Trigonal TaWCr2N4 from first principles

TaWCr2N4 was derived from TaWMo2N4 (P3m1; itself made from MoN by substitution) by replacing Mo by Cr.

Method
We optimised the atoms and lattice with plane-wave PBEsol in Quantum ESPRESSO, keeping the symmetry. For comparison we relaxed it with the machine-learned potential PET-OMat-S.

Computing times, on virtual CPUs of a shared server
Method | k-points | One run
PBEsol (Quantum ESPRESSO) | 12×12×1 | 90 s on 8 CPUs
PET-OMat-S | n/a | under 1 s on 1 CPU
One run is the wall time to compute the 16-atom cell from scratch, at fixed geometry with those k-points, plus any analysis of its bands, orbitals and charges, which differs between methods.

A machine-learned potential finds that this structure, once disturbed, distorts and gains at least 8 meV per atom. The properties listed below are for a state with no moment on Cr. The density of states is a broadened average over interpolated bands, and can be 20% or more from the value at the Fermi level itself.

Structure
Trigonal, P3m1 (No. 156), with a = 2.789 Å, c = 21.679 Å
N 1c (2/3, 1/3, 0.0672), 1b (1/3, 2/3, 0.2036), 1c (2/3, 1/3, 0.3185), 1b (1/3, 2/3, 0.4337), 1c (2/3, 1/3, 0.5488), 1b (1/3, 2/3, 0.6821), 1c (2/3, 1/3, 0.8157), 1b (1/3, 2/3, 0.9305)
Cr 1a (0, 0, 0.2617), 1a (0, 0, 0.3763), 1a (0, 0, 0.4905), 1a (0, 0, 0.8728)
Ta 1a (0, 0, 0.9986), 1a (0, 0, 0.1357)
W 1a (0, 0, 0.6149), 1a (0, 0, 0.7494)

Stability
At 0 K, PET-OMat-S finds it unstable, with imaginary vibration in a supercell of 64 atoms (down to 132i cm⁻¹).

Properties
Method | Formation energy (eV/atom) | Volume per atom (Å³) | Bulk modulus (GPa) | Density of states within 0.4 eV of E_F (states/eV per atom)
PBEsol | −0.706 | 9.13 | n/a | 0.56
PET-OMat-S | −0.564 | 9.59 | 268 | n/a

It has no band gap in PBEsol, and the states at the Fermi level are mainly Cr d.